Crystal record: IrPd2NiGe4 (Pm)

IrPd2NiGe4 was built from CoPd2NiGe4 (Pm; itself made from NiGe by substitution) by replacing Co by Ir.

How was it computed?
PBEsol: plane-wave DFT (GPAW), gave the structure
MACE-MPA-0: machine-learned potential, relaxed for itself

Computing times, on virtual CPUs of a shared server
Method | k-points | One run
PBEsol (GPAW) | 7×11×6 | 2.6 min on 8 CPUs
r2SCAN+rVV10 (VASP) | 7×11×6 | not given
MACE-MPA-0 | n/a | under 1 s on 1 CPU
One run is the wall time to compute the 8-atom cell from scratch, at fixed geometry with those k-points, plus any analysis of its bands, orbitals and charges, which differs between methods.

The density of states is a broadened average over interpolated bands, and can be 20% or more from the value at the Fermi level itself. The properties listed below are for a state with no moment on Ni.

What does the calculation predict?
Formation energy (eV/atom): PBEsol gives −0.429, MACE-MPA-0 gives −0.365
Volume per atom (Å³): PBEsol gives 15.05, MACE-MPA-0 gives 15.67
Bulk modulus (GPa): MACE-MPA-0 gives 131
Density of states at E_F (states/eV per atom): PBEsol gives 0.28

It has no band gap in PBEsol, and the states at the Fermi level are mainly Ni d, Pd d and Ir d.

What is known of its stability?
At 0 K, MACE-MPA-0 finds no imaginary vibration in a supercell of 64 atoms.

Where are the atoms?
data_IrPd2NiGe4
_symmetry_space_group_name_H-M 'Pm'
_symmetry_Int_Tables_number 6
_cell_length_a 5.589
_cell_length_b 3.514
_cell_length_c 6.131
_cell_angle_alpha 90
_cell_angle_beta 90.06
_cell_angle_gamma 90
loop_
_atom_site_label
_atom_site_fract_x
_atom_site_fract_y
_atom_site_fract_z
Ir1 0.4984 0.5 0.3095
Ni1 0.003 0 0.8037
Ge1 0.6831 0 0.0759
Ge2 0.3052 0.5 0.9175
Ge3 0.1901 0 0.423
Ge4 0.8216 0.5 0.5886
Pd1 0.5063 0 0.6957
Pd2 0.9923 0.5 0.1862